Magnetic moments of PrNi2Sn3 (Cmcm)

The starting structure is that of EuNi2Ga3 (Cmcm), with Eu replaced by Pr, and Ga replaced by Sn.

Method
VASP relaxed the atoms and the lattice in PBE, with PBE PAW potentials (Ni_pv, Sn_d, Pr_3), a 520 eV cutoff, Gaussian smearing of 0.1 eV and 4×4×5 k-points along the computed cell's own vectors. The spins are collinear and spin–orbit coupling is left out, so no moment has an orbital part. An atom's moment is the part within a sphere round it, so the atoms' moments needn't add up to the cell's.

Computing times, on virtual CPUs of a shared server
Method | k-points | Work | Runs | Total CPU time
PBE (VASP) | 4×4×5 | 1 cell of 12 atoms, relaxed | 9 | 5.9 h
A total includes any relaxation, mostly from another method's geometry, and further runs for band edges, spin states, other properties or references, whose cells and meshes can differ.

A machine-learned potential finds that the relaxed structure, once disturbed, distorts and gains about 82 meV per atom or more. The 4f electrons of Pr are frozen in the core, as in Pr³⁺, so no computed moment includes theirs. By Hund's rules the free ion has 3.2 μB, from spin and orbit together, and a crystal's field can lower that. The PBE formation energy is against the pure elements, each relaxed by the same method, and has no fitted corrections. In a test on known compounds, such values lay typically 0.05 eV per atom from measured enthalpies, and over 0.18 in one case of ten. It doesn't show whether the crystal is stable against other compounds.

Structure
The crystal is orthorhombic, Cmcm (No. 63), with a = 11.955 Å, b = 7.932 Å, c = 5.433 Å. These and the sites are of the conventional cell, and the computed one has 12 atoms.

Element | Site | Position | Spin moment in PBE, without the 4f electrons of Pr (μB)
Ni | 8e | 0.1750, 0, 0 | 0.00
Sn | 4c | 0, 0.0813, 1/4 | 0.00
Sn | 8g | 0.1895, 0.3194, 1/4 | 0.00
Pr | 4c | 0, 0.6645, 1/4 | 0.00

Results
Net spin moment of the 12-atom cell, without the 4f electrons of Pr: PBE gives 0.00 μB
Formation energy: PBE gives −0.280 eV/atom
Volume: PBE gives 21.47 Å³ per atom

In PBE the state given has no atom with a moment of 0.1 μB or more, and no gap or one of under 0.1 eV. Its spins started with sizes of 1.5 μB on Ni. The crystal was first relaxed from a start with parallel spins, and two other patterns of signs were then tried at that geometry. Both ended with much the same moments as the first. An order that wasn't tried may lie lower. The relaxation kept the symmetry of the atoms and their starting spins. Any distortions of under 0.02 Å were then averaged out.